Monoclinic Sn2Si3C2Ge3 from first principles

The starting structure is that of SiGe (F-43m), with 2/5 of the Si replaced by Sn and 2/5 of the Ge replaced by C in one ordered arrangement.

Method
The DFT code relaxed the cell in PBE, with the DFT code's soft PAW datasets, plane waves to 420 eV, Gaussian smearing of 0.1 eV. A copy was also relaxed with the machine-learned potential PET-OMat-S.

Computing times, on virtual CPUs of a shared Intel Xeon (Granite Rapids) server
Method | k-points | Work | Runs | Total CPU time
r2SCAN | 2×6×1 or 9×6×3 | 3 cells of 10 to 40 atoms, fixed geometry | 13 | 98 min
PET-OMat-S | n/a | 3 cells of 10 to 40 atoms, relaxed, some with phonons and elastic constants | 167 | 0.9 min
This crystal was computed as one of a series. A total includes any relaxation, mostly from another method's geometry, and further runs for band edges, spin states, other properties or references, whose cells and meshes can differ.

The formation energy's elemental references include diamond-cubic C. The density of states is a broadened average over interpolated bands, and can be 20% or more from the value at the Fermi level itself.

Structure
data_Sn2Si3C2Ge3
_symmetry_space_group_name_H-M 'Cm'
_symmetry_Int_Tables_number 8
_cell_length_a 19.648
_cell_length_b 3.733
_cell_length_c 5.432
_cell_angle_alpha 90
_cell_angle_beta 105.77
_cell_angle_gamma 90
loop_
_atom_site_label
_atom_site_fract_x
_atom_site_fract_y
_atom_site_fract_z
C1 0.6967 0 0.4754
C2 0.9044 0 0.6395
Si1 0.9823 0 0.942
Si2 0.6112 0 0.571
Si3 0.4104 0 0.4706
Ge1 0.4995 0 0.232
Ge2 0.0901 0 0.8119
Ge3 0.3103 0 0.1054
Sn1 0.1923 0 0.2391
Sn2 0.8028 0 0.7632

Stability
At 0 K, PBE finds no imaginary vibration at the zone centre. In PBE it is unstable against its elements.

Properties
Property | PBE | PET-OMat-S
Formation energy (eV/atom) | 0.346 | 0.336
Volume per atom (Å³) | 19.17 | 19.12
Bulk modulus (GPa) | n/a | 86
Density of states at E_F (states/eV per atom) | 0.10 | n/a
Highest phonon at Γ (cm⁻¹) | 706 | 704

It has no band gap in PBE.